Relaxed structures: Cd2SSe

In Cd2SSe, every Cd atom was replaced by Mg, Zn or Hg. Each began in the structure of Cd2SSe, and the atoms and the lattice relaxed within its symmetry.

Cd2SSe (I-42d), relaxed in r2SCAN (our DFT code):
{"group": "I-42d", "cell": {"a": 6.006, "c": 11.998}, "sites": [["Cd", "8d", 0.2354, 0.75, 0.625], ["S", "4b", 0, 0, 0.5], ["Se", "4a", 0, 0, 0]]}

Cd2SSe (I-42d), relaxed in N12 (VASP):
{"group": "I-42d", "cell": {"a": 5.969, "c": 11.922}, "sites": [["Cd", "8d", 0.2351, 0.75, 0.625], ["S", "4b", 0, 0, 0.5], ["Se", "4a", 0, 0, 0]]}

Cd2SSe (I-42d), relaxed in r2SCAN+D4 (our DFT code):
{"group": "I-42d", "cell": {"a": 5.983, "c": 11.953}, "sites": [["Cd", "8d", 0.2354, 0.75, 0.625], ["S", "4b", 0, 0, 0.5], ["Se", "4a", 0, 0, 0]]}

Mg2SSe (I-42d), relaxed in N12 (VASP):
{"group": "I-42d", "cell": {"a": 5.749, "c": 11.459}, "sites": [["Mg", "8d", 0.2325, 0.75, 0.625], ["S", "4b", 0, 0, 0.5], ["Se", "4a", 0, 0, 0]]}

Mg2SSe (I-42d), relaxed in r2SCAN+D4 (our DFT code):
{"group": "I-42d", "cell": {"a": 5.788, "c": 11.549}, "sites": [["Mg", "8d", 0.234, 0.75, 0.625], ["S", "4b", 0, 0, 0.5], ["Se", "4a", 0, 0, 0]]}

Zn2SSe (I-42d), relaxed in r2SCAN (our DFT code):
{"group": "I-42d", "cell": {"a": 5.527, "c": 11.044}, "sites": [["S", "4b", 0, 0, 0.5], ["Se", "4a", 0, 0, 0], ["Zn", "8d", 0.2336, 0.75, 0.625]]}

Zn2SSe (I-42d), relaxed in N12 (VASP):
{"group": "I-42d", "cell": {"a": 5.501, "c": 10.992}, "sites": [["S", "4b", 0, 0, 0.5], ["Se", "4a", 0, 0, 0], ["Zn", "8d", 0.2332, 0.75, 0.625]]}

Zn2SSe (I-42d), relaxed in r2SCAN+D4 (our DFT code):
{"group": "I-42d", "cell": {"a": 5.506, "c": 11.003}, "sites": [["S", "4b", 0, 0, 0.5], ["Se", "4a", 0, 0, 0], ["Zn", "8d", 0.2335, 0.75, 0.625]]}

Hg2SSe (I-42d), relaxed in N12 (VASP):
{"group": "I-42d", "cell": {"a": 6.049, "c": 12.072}, "sites": [["Hg", "8d", 0.2355, 0.75, 0.625], ["S", "4b", 0, 0, 0.5], ["Se", "4a", 0, 0, 0]]}

Hg2SSe (I-42d), relaxed in r2SCAN+D4 (our DFT code):
{"group": "I-42d", "cell": {"a": 6.034, "c": 12.048}, "sites": [["Hg", "8d", 0.2352, 0.75, 0.625], ["S", "4b", 0, 0, 0.5], ["Se", "4a", 0, 0, 0]]}

Hg2SSe (I-42d), held on the lattice of Cd2SSe, relaxed in r2SCAN (our DFT code):
{"group": "I-42d", "cell": {"a": 6.006, "c": 11.999}, "sites": [["Hg", "8d", 0.2351, 0.75, 0.625], ["S", "4b", 0, 0, 0.5], ["Se", "4a", 0, 0, 0]]}

Hg2SSe (I-42d), held on the lattice of Cd2SSe, relaxed in PBEsol (our DFT code):
{"group": "I-42d", "cell": {"a": 5.954, "c": 11.89}, "sites": [["Hg", "8d", 0.2347, 0.75, 0.625], ["S", "4b", 0, 0, 0.5], ["Se", "4a", 0, 0, 0]]}

Hg2SSe (I-42d), held on the lattice of Cd2SSe, relaxed in N12 (VASP):
{"group": "I-42d", "cell": {"a": 5.969, "c": 11.922}, "sites": [["Hg", "8d", 0.2352, 0.75, 0.625], ["S", "4b", 0, 0, 0.5], ["Se", "4a", 0, 0, 0]]}

Hg2SSe (I-42d), held on the lattice of Cd2SSe, relaxed in r2SCAN+D4 (our DFT code):
{"group": "I-42d", "cell": {"a": 5.983, "c": 11.953}, "sites": [["Hg", "8d", 0.235, 0.75, 0.625], ["S", "4b", 0, 0, 0.5], ["Se", "4a", 0, 0, 0]]}
